Relaxed structures: HfS3

In HfS3, every S atom was replaced by O or Te. Each began in the structure of HfS3, and the atoms and the lattice relaxed within its symmetry.

HfS3 (Cmcm), unstable to distortion according to a learned potential, relaxed in r2SCAN+D3(BJ) (VASP):
{"group": "Cmcm", "cell": {"a": 5.085, "b": 18.128, "c": 3.585}, "sites": [["Hf", "4c", 0, 0.1742, 0.75], ["S", "4c", 0, 0.2761, 0.25], ["S", "8g", 0.2037, 0.0889, 0.25]]}

HfO3 (Cmcm), unstable to distortion according to a learned potential, relaxed in r2SCAN+D3(BJ) (VASP):
{"group": "Cmcm", "cell": {"a": 3.995, "b": 14.398, "c": 3.208}, "sites": [["Hf", "4c", 0, 0.1699, 0.75], ["O", "4c", 0, 0.2723, 0.25], ["O", "8g", 0.1884, 0.0895, 0.25]]}

HfO3 (Cmcm), unstable to distortion according to a learned potential, relaxed in rev-vdW-DF2 (VASP):
{"group": "Cmcm", "cell": {"a": 4.017, "b": 14.519, "c": 3.219}, "sites": [["Hf", "4c", 0, 0.1703, 0.75], ["O", "4c", 0, 0.2724, 0.25], ["O", "8g", 0.1891, 0.0897, 0.25]]}

HfTe3 (Cmcm), unstable to distortion according to a learned potential, relaxed in r2SCAN+D3(BJ) (VASP):
{"group": "Cmcm", "cell": {"a": 5.914, "b": 20.305, "c": 3.911}, "sites": [["Hf", "4c", 0, 0.1677, 0.25], ["Te", "4c", 0, 0.2755, 0.75], ["Te", "8g", 0.2389, 0.0859, 0.75]]}

HfTe3 (Cmcm), unstable to distortion according to a learned potential, relaxed in rev-vdW-DF2 (VASP):
{"group": "Cmcm", "cell": {"a": 5.956, "b": 20.115, "c": 3.888}, "sites": [["Hf", "4c", 0, 0.1664, 0.75], ["Te", "4c", 0, 0.2767, 0.25], ["Te", "8g", 0.2423, 0.0842, 0.25]]}
